Relaxed structures: MnPt2

In MnPt2, every Pt atom was replaced by Pd or Au. Each began in the structure of MnPt2, and the atoms and the lattice relaxed within its symmetry.

MnPt2 (Immm), spin-polarized, not the ground state, relaxed in OFR2 (VASP):
{"group": "Immm", "cell": {"a": 2.766, "b": 3.683, "c": 8.587}, "sites": [["Mn", "2a", 0, 0, 0], ["Pt", "4i", 0, 0, 0.3397]]}

MnPd2 (Immm), spin-polarized, not the ground state, relaxed in PBEsol (our DFT code):
{"group": "Immm", "cell": {"a": 2.812, "b": 3.592, "c": 8.557}, "sites": [["Mn", "2a", 0, 0, 0], ["Pd", "4i", 0, 0, 0.3391]]}

MnPd2 (Immm), spin-polarized, not the ground state, relaxed in OFR2 (VASP):
{"group": "Immm", "cell": {"a": 2.83, "b": 3.593, "c": 8.635}, "sites": [["Mn", "2a", 0, 0, 0], ["Pd", "4i", 0, 0, 0.3392]]}

MnPd2 (Immm), spin-polarized, not the ground state, relaxed in HSE06 (our DFT code):
{"group": "Immm", "cell": {"a": 2.928, "b": 3.588, "c": 8.813}, "sites": [["Mn", "2a", 0, 0, 0], ["Pd", "4i", 0, 0, 0.3394]]}

MnAu2 (Immm), spin-polarized, relaxed in r2SCAN (our DFT code):
{"group": "Immm", "cell": {"a": 3.388, "b": 3.392, "c": 8.738}, "sites": [["Au", "4i", 0, 0, 0.3395], ["Mn", "2a", 0, 0, 0]]}

MnAu2 (started in Immm), spin-polarized, relaxed in PBEsol (our DFT code):
{"group": "I4/mmm", "cell": {"a": 3.341, "c": 8.601}, "sites": [["Au", "4e", 0, 0, 0.3391], ["Mn", "2a", 0, 0, 0]]}

MnAu2 (started in Immm), spin-polarized, relaxed in OFR2 (VASP):
{"group": "I4/mmm", "cell": {"a": 3.357, "c": 8.615}, "sites": [["Au", "4e", 0, 0, 0.3391], ["Mn", "2a", 0, 0, 0]]}

MnAu2 (Immm), spin-polarized, relaxed in HSE06 (our DFT code):
{"group": "Immm", "cell": {"a": 3.4, "b": 3.415, "c": 8.858}, "sites": [["Au", "4i", 0, 0, 0.3392], ["Mn", "2a", 0, 0, 0]]}

MnAu2 (Immm), held on the lattice of MnPt2, spin-polarized, relaxed in r2SCAN (our DFT code):
{"group": "Immm", "cell": {"a": 2.79, "b": 3.744, "c": 8.66}, "sites": [["Au", "4i", 0, 0, 0.3397], ["Mn", "2a", 0, 0, 0]]}

MnAu2 (Immm), held on the lattice of MnPt2, spin-polarized, relaxed in PBEsol (our DFT code):
{"group": "Immm", "cell": {"a": 2.75, "b": 3.692, "c": 8.45}, "sites": [["Au", "4i", 0, 0, 0.3394], ["Mn", "2a", 0, 0, 0]]}

MnAu2 (Immm), held on the lattice of MnPt2, spin-polarized, relaxed in OFR2 (VASP):
{"group": "Immm", "cell": {"a": 2.766, "b": 3.683, "c": 8.586}, "sites": [["Au", "4i", 0, 0, 0.3399], ["Mn", "2a", 0, 0, 0]]}

MnAu2 (Immm), held on the lattice of MnPt2, spin-polarized, relaxed in HSE06 (our DFT code):
{"group": "Immm", "cell": {"a": 2.808, "b": 3.788, "c": 8.674}, "sites": [["Au", "4i", 0, 0, 0.3389], ["Mn", "2a", 0, 0, 0]]}
